Crystal record: Hf2TiZr3N4 (Cm)

This crystal was modelled from Hf3Zr3N4 (Cm; itself made from Hf3N2 by substitution) by replacing 33.3% of the Hf by Ti in an ordered pattern.

PBEsol: plane-wave DFT (VASP), gave the structure
PET-OMat-S: machine-learned potential, relaxed for itself
LAK: meta-GGA DFT (VASP), at the PBEsol geometry

Computing times, on virtual CPUs of a shared server
Method | k-points | One run
PBEsol (VASP) | 10×6×10 | 3.7 min on 6 CPUs
LAK (VASP) | 10×6×10 | 5.6 min on 8 CPUs
PET-OMat-S | n/a | under 1 s on 1 CPU
One run is the wall time to compute the 10-atom cell from scratch, at fixed geometry with those k-points, plus any analysis of its bands, orbitals and charges, which differs between methods.

The density of states is a broadened average over interpolated bands, and can be 20% or more from the value at the Fermi level itself.

Property | Method and value
Formation energy (eV/atom) | PBEsol gives −1.547, PET-OMat-S gives −1.426
Volume per atom (Å³) | PBEsol gives 13.50, PET-OMat-S gives 13.94
Bulk modulus (GPa) | PET-OMat-S gives 177
Density of states within 0.4 eV of E_F (states/eV per atom) | PBEsol gives 0.56, LAK gives 0.49

It has no band gap in PBEsol.

At 0 K, PET-OMat-S finds no imaginary vibration in a supercell of 80 atoms. Its PBEsol energy of mixing from Hf3Zr3N4 and Ti3Zr3N4 in the Cm structure is −11 meV/atom.

data_Hf2TiZr3N4
_symmetry_space_group_name_H-M 'Cm'
_symmetry_Int_Tables_number 8
_cell_length_a 15.515
_cell_length_b 3.195
_cell_length_c 5.45
_cell_angle_alpha 90
_cell_angle_beta 91.81
_cell_angle_gamma 90
loop_
_atom_site_label
_atom_site_fract_x
_atom_site_fract_y
_atom_site_fract_z
N1 0.9226 0 0.2716
N2 0.747 0 0.2594
N3 0.4253 0 0.7967
N4 0.2445 0 0.7781
Zr1 0.1677 0 0.4324
Zr2 0.501 0 0.461
Zr3 0.8346 0 0.6095
Ti1 0.9922 0 0.9603
Hf1 0.3344 0 0.1082
Hf2 0.664 0 0.9338